Relaxed structures: YC2

In YC2, one Y atom in 8 was replaced by La, Lu or Hf. All runs used one cell of 24 atoms, in which the atoms and the lattice relaxed.

YC2 (I4/mmm), relaxed in r2SCAN+SOC:
{"group": "I4/mmm", "cell": {"a": 3.674, "c": 6.189}, "sites": [["C", "4e", 0, 0, 0.3956], ["Y", "2a", 0, 0, 0]]}

YC2 (I4/mmm), relaxed in HSE12s:
{"group": "I4/mmm", "cell": {"a": 3.667, "c": 6.157}, "sites": [["C", "4e", 0, 0, 0.396], ["Y", "2a", 0, 0, 0]]}

La substituting for Y in YC2 (I4/mmm), 1 in 8, relaxed in r2SCAN:
{"group": "I4/mmm", "cell": {"a": 7.425, "c": 12.476}, "sites": [["C", "4e", 0, 0, 0.2049], ["C", "4e", 0, 0, 0.308], ["C", "8g", 0, 0.5, 0.1981], ["C", "16m", 0.2438, 0.2438, 0.4481], ["La", "2a", 0, 0, 0], ["Y", "2b", 0, 0, 0.5], ["Y", "4c", 0, 0.5, 0], ["Y", "8f", 0.25, 0.25, 0.25]]}

La substituting for Y in YC2 (I4/mmm), 1 in 8, relaxed in PBEsol:
{"group": "I4/mmm", "cell": {"a": 7.317, "c": 12.404}, "sites": [["C", "4e", 0, 0, 0.2044], ["C", "4e", 0, 0, 0.3086], ["C", "8g", 0, 0.5, 0.1976], ["C", "16m", 0.2437, 0.2437, 0.4476], ["La", "2a", 0, 0, 0], ["Y", "2b", 0, 0, 0.5], ["Y", "4c", 0, 0.5, 0], ["Y", "8f", 0.25, 0.25, 0.25]]}

La substituting for Y in YC2 (I4/mmm), 1 in 8, relaxed in r2SCAN+SOC:
{"group": "I4/mmm", "cell": {"a": 7.425, "c": 12.475}, "sites": [["C", "4e", 0, 0, 0.2049], ["C", "4e", 0, 0, 0.308], ["C", "8g", 0, 0.5, 0.1981], ["C", "16m", 0.2438, 0.2438, 0.4481], ["La", "2a", 0, 0, 0], ["Y", "2b", 0, 0, 0.5], ["Y", "4c", 0, 0.5, 0], ["Y", "8f", 0.25, 0.25, 0.25]]}

La substituting for Y in YC2 (I4/mmm), 1 in 8, relaxed in HSE06:
{"group": "I4/mmm", "cell": {"a": 7.407, "c": 12.429}, "sites": [["C", "4e", 0, 0, 0.205], ["C", "4e", 0, 0, 0.308], ["C", "8g", 0, 0.5, 0.1982], ["C", "16m", 0.2439, 0.2439, 0.4482], ["La", "2a", 0, 0, 0], ["Y", "2b", 0, 0, 0.5], ["Y", "4c", 0, 0.5, 0], ["Y", "8f", 0.25, 0.25, 0.25]]}

La substituting for Y in YC2 (I4/mmm), 1 in 8, relaxed in HSE12s:
{"group": "I4/mmm", "cell": {"a": 7.41, "c": 12.415}, "sites": [["C", "4e", 0, 0, 0.2052], ["C", "4e", 0, 0, 0.3079], ["C", "8g", 0, 0.5, 0.1983], ["C", "16m", 0.2439, 0.2439, 0.4483], ["La", "2a", 0, 0, 0], ["Y", "2b", 0, 0, 0.5], ["Y", "4c", 0, 0.5, 0], ["Y", "8f", 0.25, 0.25, 0.25]]}

Lu substituting for Y in YC2 (I4/mmm), 1 in 8, relaxed in r2SCAN:
{"group": "I4/mmm", "cell": {"a": 7.32, "c": 12.338}, "sites": [["C", "4e", 0, 0, 0.1943], ["C", "4e", 0, 0, 0.2994], ["C", "8g", 0, 0.5, 0.1976], ["C", "16m", 0.2474, 0.2474, 0.0524], ["Lu", "2a", 0, 0, 0], ["Y", "2b", 0, 0, 0.5], ["Y", "4c", 0, 0.5, 0], ["Y", "8f", 0.25, 0.25, 0.25]]}

Lu substituting for Y in YC2 (I4/mmm), 1 in 8, relaxed in PBEsol:
{"group": "I4/mmm", "cell": {"a": 7.217, "c": 12.269}, "sites": [["C", "4e", 0, 0, 0.1938], ["C", "4e", 0, 0, 0.3], ["C", "8g", 0, 0.5, 0.1971], ["C", "16m", 0.2473, 0.2473, 0.053], ["Lu", "2a", 0, 0, 0], ["Y", "2b", 0, 0, 0.5], ["Y", "4c", 0, 0.5, 0], ["Y", "8f", 0.25, 0.25, 0.25]]}

Lu substituting for Y in YC2 (I4/mmm), 1 in 8, relaxed in r2SCAN+SOC:
{"group": "I4/mmm", "cell": {"a": 7.319, "c": 12.335}, "sites": [["C", "4e", 0, 0, 0.1941], ["C", "4e", 0, 0, 0.2993], ["C", "8g", 0, 0.5, 0.1976], ["C", "16m", 0.2473, 0.2473, 0.0524], ["Lu", "2a", 0, 0, 0], ["Y", "2b", 0, 0, 0.5], ["Y", "4c", 0, 0.5, 0], ["Y", "8f", 0.25, 0.25, 0.25]]}

Lu substituting for Y in YC2 (I4/mmm), 1 in 8, relaxed in HSE06:
{"group": "I4/mmm", "cell": {"a": 7.309, "c": 12.298}, "sites": [["C", "4e", 0, 0, 0.1951], ["C", "4e", 0, 0, 0.3], ["C", "8g", 0, 0.5, 0.1977], ["C", "16m", 0.248, 0.248, 0.0523], ["Lu", "2a", 0, 0, 0], ["Y", "2b", 0, 0, 0.5], ["Y", "4c", 0, 0.5, 0], ["Y", "8f", 0.25, 0.25, 0.25]]}

Lu substituting for Y in YC2 (I4/mmm), 1 in 8, relaxed in HSE12s:
{"group": "I4/mmm", "cell": {"a": 7.313, "c": 12.284}, "sites": [["C", "4e", 0, 0, 0.1954], ["C", "4e", 0, 0, 0.3], ["C", "8g", 0, 0.5, 0.1979], ["C", "16m", 0.2481, 0.2481, 0.0521], ["Lu", "2a", 0, 0, 0], ["Y", "2b", 0, 0, 0.5], ["Y", "4c", 0, 0.5, 0], ["Y", "8f", 0.25, 0.25, 0.25]]}

Hf substituting for Y in YC2 (I4/mmm), 1 in 8, relaxed in r2SCAN:
{"group": "I4/mmm", "cell": {"a": 7.263, "c": 12.275}, "sites": [["C", "4e", 0, 0, 0.187], ["C", "4e", 0, 0, 0.2932], ["C", "8g", 0, 0.5, 0.1974], ["C", "16m", 0.2417, 0.2417, 0.0529], ["Hf", "2a", 0, 0, 0], ["Y", "2b", 0, 0, 0.5], ["Y", "4c", 0, 0.5, 0], ["Y", "8f", 0.25, 0.25, 0.25]]}

Hf substituting for Y in YC2 (I4/mmm), 1 in 8, relaxed in PBEsol:
{"group": "I4/mmm", "cell": {"a": 7.161, "c": 12.214}, "sites": [["C", "4e", 0, 0, 0.187], ["C", "4e", 0, 0, 0.2942], ["C", "8g", 0, 0.5, 0.1968], ["C", "16m", 0.2414, 0.2414, 0.0534], ["Hf", "2a", 0, 0, 0], ["Y", "2b", 0, 0, 0.5], ["Y", "4c", 0, 0.5, 0], ["Y", "8f", 0.25, 0.25, 0.25]]}

Hf substituting for Y in YC2 (I4/mmm), 1 in 8, relaxed in r2SCAN+SOC:
{"group": "I4/mmm", "cell": {"a": 7.263, "c": 12.273}, "sites": [["C", "4e", 0, 0, 0.1869], ["C", "4e", 0, 0, 0.2931], ["C", "8g", 0, 0.5, 0.1974], ["C", "16m", 0.2416, 0.2416, 0.0529], ["Hf", "2a", 0, 0, 0], ["Y", "2b", 0, 0, 0.5], ["Y", "4c", 0, 0.5, 0], ["Y", "8f", 0.25, 0.25, 0.25]]}

Hf substituting for Y in YC2 (I4/mmm), 1 in 8, relaxed in HSE06:
{"group": "I4/mmm", "cell": {"a": 7.248, "c": 12.229}, "sites": [["C", "4e", 0, 0, 0.1877], ["C", "4e", 0, 0, 0.2937], ["C", "8g", 0, 0.5, 0.1974], ["C", "16m", 0.2417, 0.2417, 0.0529], ["Hf", "2a", 0, 0, 0], ["Y", "2b", 0, 0, 0.5], ["Y", "4c", 0, 0.5, 0], ["Y", "8f", 0.25, 0.25, 0.25]]}

Hf substituting for Y in YC2 (I4/mmm), 1 in 8, relaxed in HSE12s:
{"group": "I4/mmm", "cell": {"a": 7.251, "c": 12.212}, "sites": [["C", "4e", 0, 0, 0.188], ["C", "4e", 0, 0, 0.2936], ["C", "8g", 0, 0.5, 0.1976], ["C", "16m", 0.2418, 0.2418, 0.0527], ["Hf", "2a", 0, 0, 0], ["Y", "2b", 0, 0, 0.5], ["Y", "4c", 0, 0.5, 0], ["Y", "8f", 0.25, 0.25, 0.25]]}
